Relaxed structures: Nb2O5

Sheets with different numbers of (001) layers were taken from layered Nb2O5, stacked as in the bulk. Each sheet stands free in vacuum, and its atoms and in-plane lattice relaxed.

Nb2O5 (P21/m), relaxed in PBE+D3(BJ) (GPAW):
{"group": "P2_1/m", "cell": {"a": 6.665, "b": 3.8, "c": 7.087, "beta": 90.19}, "sites": [["Nb", "2e", 0.1971, 0.25, 0.898], ["Nb", "2e", 0.2675, 0.75, 0.3004], ["O", "2e", 0.0318, 0.25, 0.689], ["O", "2e", 0.1435, 0.75, 0.9673], ["O", "2e", 0.255, 0.25, 0.2038], ["O", "2e", 0.3265, 0.75, 0.5334], ["O", "2e", 0.4522, 0.25, 0.8234]]}

A sheet of Nb2O5 (P21/m), 1 layer, relaxed in PBE+D3(BJ) (GPAW):
14
Lattice="3.7972 0 0 0 6.6614 0 0 0 20.6013" pbc="T T F"
O 2.848 2.16 6.5
Nb 2.848 1.764 8.134
O 2.848 6.414 8.092
O 0.949 1.709 8.842
O 2.848 3.678 8.964
Nb 2.848 5.35 9.588
O 0.949 5.702 10.063
O 2.848 0.96 10.538
Nb 0.949 1.311 11.014
O 0.949 2.984 11.637
O 2.848 4.952 11.76
O 0.949 0.247 12.51
Nb 0.949 4.898 12.467
O 0.949 4.501 14.101

A sheet of Nb2O5 (P21/m), 2 layers, relaxed in PBE+D3(BJ) (GPAW):
28
Lattice="3.7983 0 0 0 6.6626 0 0 0 27.6471" pbc="T T F"
O 2.849 2.144 6.48
Nb 2.849 1.753 8.115
O 2.849 6.403 8.063
O 0.95 1.688 8.823
O 2.849 3.669 8.927
Nb 2.849 5.34 9.556
O 0.95 5.684 10.039
O 2.849 0.939 10.509
Nb 0.95 1.306 10.991
O 0.95 3.008 11.517
O 2.849 4.948 11.728
Nb 0.95 4.878 12.413
O 0.95 0.207 12.476
O 2.849 2.179 13.584
O 0.95 4.488 14.063
Nb 2.849 1.789 15.234
O 2.849 6.46 15.171
O 0.95 1.72 15.919
O 2.849 3.66 16.13
Nb 2.849 5.361 16.656
O 0.95 5.728 17.138
O 2.849 0.983 17.608
Nb 0.95 1.327 18.091
O 0.95 2.998 18.72
O 2.849 4.979 18.824
Nb 0.95 4.914 19.532
O 0.95 0.265 19.585
O 0.95 4.523 21.167
